Computed properties of Zr6SnBi2 (P-62m)

The starting structure is a calculated one from the Alexandria database (agm002360999).

Method
r2SCAN: meta-GGA DFT (our DFT code), gave the structure
HSE06: hybrid DFT (our DFT code), at the r2SCAN geometry
PBEsol: plane-wave DFT (our DFT code), relaxed for itself
MACE-MPA-0: machine-learned potential, relaxed for itself

Computing times, on virtual CPUs of a shared AMD EPYC server
Method | k-points | One run
r2SCAN (our DFT code) | 5×5×8 | 55 s on 1 CPU
r2SCAN (VASP) | 5×5×8 | not given
PBEsol (our DFT code) | 5×5×8 | 38 s on 1 CPU
HSE06 (our DFT code) | 5×5×8 | 53 s on 8 CPUs
MACE-MPA-0 | n/a | under 1 s on 1 CPU
One run is the wall time to compute the 9-atom cell from scratch, at fixed geometry with those k-points, plus any analysis of its bands, orbitals and charges, which differs between methods.

HSE06 tends to make a metal's bands too wide and its moments too large, so a GGA is often nearer to measurement. The density of states is a broadened average over interpolated bands, and can be 20% or more from the value at the Fermi level itself.

Structure
The crystal is hexagonal (P-62m). Its primitive cell in JSON:
{"lattice_angstrom": [[7.7651, 0.0, 0.0], [-3.8826, 6.7248, 0.0], [0.0, 0.0, 4.0867]], "species": ["Zr", "Zr", "Zr", "Zr", "Zr", "Zr", "Sn", "Bi", "Bi"], "fractional": [[0.4006, 0.0, 0.0], [0.5994, 0.5994, 0.0], [0.0, 0.4006, 0.0], [0.7492, 0.0, 0.5], [0.2508, 0.2508, 0.5], [0.0, 0.7492, 0.5], [0.0, 0.0, 0.0], [0.3333, 0.6667, 0.5], [0.6667, 0.3333, 0.5]]}

Properties
Property | r2SCAN | HSE06 | PBEsol | MACE-MPA-0
Formation energy (eV/atom) | −0.466 | n/a | −0.441 | −0.375
Volume per atom (Å³) | 23.71 | n/a | 22.99 | 23.38
Bulk modulus (GPa) | n/a | n/a | 112 | 102
Density of states at E_F (states/eV per atom) | 0.37 | 0.26 | 0.45 | n/a
Shear modulus (GPa) | n/a | n/a | 44 | 47
Debye temperature from elasticity (K) | n/a | n/a | 263 | 273

It has no band gap in r2SCAN, and the states at the Fermi level are mainly Zr d. It has none in HSE06 either.

Stability
At 0 K, PBEsol finds no imaginary vibration at the zone centre.